Crystal record: AuAlSSe (Cc)

This crystal was modelled from AgGaSSe (Cc; itself made from AgGaS2 by substitution) by replacing Ga by Al, then replacing Ag by Au.

VASP relaxed the cell in r2SCAN, with PBE PAW potentials (Al, S, Se, Au), a 500 eV cutoff, Gaussian smearing of 0.02 eV. That geometry also served for the hybrid PBE0@PBE (GPAW). A copy was also relaxed with PBEsol (GPAW).

Computing times, on virtual CPUs of a shared server
Method | k-points | One run
r2SCAN (VASP) | 6×6×5 | not given
r2SCAN (GPAW) | 6×6×5 | 2.7 min on 8 CPUs
PBEsol (GPAW) | 6×6×5 | 4.4 min on 2 CPUs
SCAN (GPAW) | 6×6×5 | 2.5 min on 8 CPUs
PBE0@PBE (GPAW) | 3×3×3 | 1.7 min on 2 CPUs
One run is the wall time to compute the 8-atom cell from scratch, at fixed geometry with those k-points, plus any analysis of its bands, orbitals and charges, which differs between methods.

An atom moved by 1.2 Å as the cell relaxed, so its bonds may not be those that it was built with. The cell's proportions changed by 28% as it relaxed. The PBE0@PBE k-mesh misses a band edge, which was reached by a step of 0.27 eV along the r2SCAN bands. The formation energy's elemental references include the S8 molecule.

The crystal is monoclinic (Cc). Its primitive cell in extended XYZ format, in Å:
8
Lattice="4.3647 -4.5252 0.0094 4.3647 4.5252 0.0094 -4.3597 0 4.6713" pbc="T T T"
S 0.507 -1.575 1.342
S -1.673 1.575 3.678
Al 0.33 1.115 4.666
Al 2.51 -1.115 2.33
Se 2.243 1.137 3.194
Se 4.422 -1.137 0.858
Au 8.143 0.008 0.066
Au 5.963 -0.008 2.402

Band gap (eV): r2SCAN gives 1.88, PBE0@PBE gives 2.83, PBEsol gives 1.12
Formation energy (eV/atom): PBEsol gives −0.575
Volume per atom (Å³): r2SCAN gives 23.11, PBEsol gives 22.00
Harmonic-mean electron mass (m_e): r2SCAN gives 0.466, PBEsol gives 0.357

In r2SCAN the gap is indirect; the valence edge is mainly Au d and Au s. The machine-learned potential PET-MAD-S 1.6+D3(BJ) disagrees on the formation energy, giving −0.729 eV/atom.

At 0 K, the machine-learned potential PET-MAD-S 1.6+D3(BJ) finds no imaginary vibration in a supercell of 64 atoms.